Relaxed structures: Ga2Al3As5

In Ga2Al3As5, every As atom was replaced by P or Sb. Each began in the structure of Ga2Al3As5, and the atoms and the lattice relaxed within its symmetry.

Ga2Al3As5 (Cm), relaxed in HSE06 (VASP):
{"group": "Cm", "cell": {"a": 13.309, "b": 4.015, "c": 9.829, "beta": 119.52}, "sites": [["Al", "2a", 0.1, 0.5, 0.4], ["Al", "2a", 0.2005, 0, 0.8001], ["Al", "2a", 0.3001, 0.5, 0.2002], ["As", "2a", 0.0004, 0, 0.7501], ["As", "2a", 0.1002, 0.5, 0.1503], ["As", "2a", 0.1995, 0, 0.5497], ["As", "2a", 0.2997, 0.5, 0.95], ["As", "2a", 0.3999, 0, 0.3497], ["Ga", "2a", 0.3999, 0, 0.6002], ["Ga", "2a", 0.4999, 0.5, 0.9998]]}

Ga2Al3P5 (Cm), relaxed in HSE06 (VASP):
{"group": "Cm", "cell": {"a": 12.818, "b": 3.865, "c": 9.467, "beta": 119.51}, "sites": [["Al", "2a", 0.0999, 0.5, 0.3999], ["Al", "2a", 0.2003, 0, 0.8], ["Al", "2a", 0.3, 0.5, 0.2001], ["Ga", "2a", 0.4, 0, 0.6003], ["Ga", "2a", 0.5, 0.5, 0.9998], ["P", "2a", 0.0003, 0, 0.7501], ["P", "2a", 0.1001, 0.5, 0.1501], ["P", "2a", 0.1997, 0, 0.5497], ["P", "2a", 0.2998, 0.5, 0.95], ["P", "2a", 0.3999, 0, 0.3499]]}

Ga2Al3Sb5 (Cm), relaxed in HSE06 (VASP):
{"group": "Cm", "cell": {"a": 14.444, "b": 4.358, "c": 10.665, "beta": 119.54}, "sites": [["Al", "2a", 0.1, 0.5, 0.3996], ["Al", "2a", 0.2004, 0, 0.8001], ["Al", "2a", 0.3, 0.5, 0.2006], ["Ga", "2a", 0.4002, 0, 0.6009], ["Ga", "2a", 0.4997, 0.5, 0.9992], ["Sb", "2a", 0.0992, 0.5, 0.1486], ["Sb", "2a", 0.2003, 0, 0.5497], ["Sb", "2a", 0.3004, 0.5, 0.9504], ["Sb", "2a", 0.4, 0, 0.3511], ["Sb", "2a", 0.4998, 0.5, 0.7499]]}

Ga2Al3Sb5 (Cm), relaxed in r2SCAN (VASP):
{"group": "Cm", "cell": {"a": 14.457, "b": 4.361, "c": 10.676, "beta": 119.52}, "sites": [["Al", "2a", 0.2, 0, 0.7992], ["Al", "2a", 0.2995, 0.5, 0.1998], ["Al", "2a", 0.4, 0, 0.6005], ["Ga", "2a", 0.0004, 0, 0.0012], ["Ga", "2a", 0.0999, 0.5, 0.399], ["Sb", "2a", 0.0004, 0, 0.2502], ["Sb", "2a", 0.0999, 0.5, 0.6484], ["Sb", "2a", 0.1993, 0, 0.0493], ["Sb", "2a", 0.2995, 0.5, 0.4503], ["Sb", "2a", 0.4011, 0, 0.8519]]}

Ga2Al3P5 (Cm), held on the lattice of Ga2Al3As5, relaxed in HSE06 (VASP):
{"group": "Cm", "cell": {"a": 13.309, "b": 4.015, "c": 9.829, "beta": 119.52}, "sites": [["Al", "2a", 0.1, 0.5, 0.4001], ["Al", "2a", 0.2003, 0, 0.8], ["Al", "2a", 0.3001, 0.5, 0.2], ["Ga", "2a", 0.3999, 0, 0.6001], ["Ga", "2a", 0.5, 0.5, 0], ["P", "2a", 0.0004, 0, 0.7501], ["P", "2a", 0.1005, 0.5, 0.1507], ["P", "2a", 0.1994, 0, 0.5498], ["P", "2a", 0.2995, 0.5, 0.9498], ["P", "2a", 0.3999, 0, 0.3494]]}

Ga2Al3P5 (Cm), held on the lattice of Ga2Al3As5, relaxed in r2SCAN (VASP):
{"group": "Cm", "cell": {"a": 13.305, "b": 4.013, "c": 9.826, "beta": 119.52}, "sites": [["Al", "2a", 0.1001, 0.5, 0.4001], ["Al", "2a", 0.2005, 0, 0.8001], ["Al", "2a", 0.3, 0.5, 0.2002], ["Ga", "2a", 0.3999, 0, 0.6001], ["Ga", "2a", 0.4997, 0.5, 0.9996], ["P", "2a", 0.0005, 0, 0.7501], ["P", "2a", 0.1003, 0.5, 0.1504], ["P", "2a", 0.1995, 0, 0.5498], ["P", "2a", 0.2995, 0.5, 0.95], ["P", "2a", 0.4, 0, 0.3495]]}
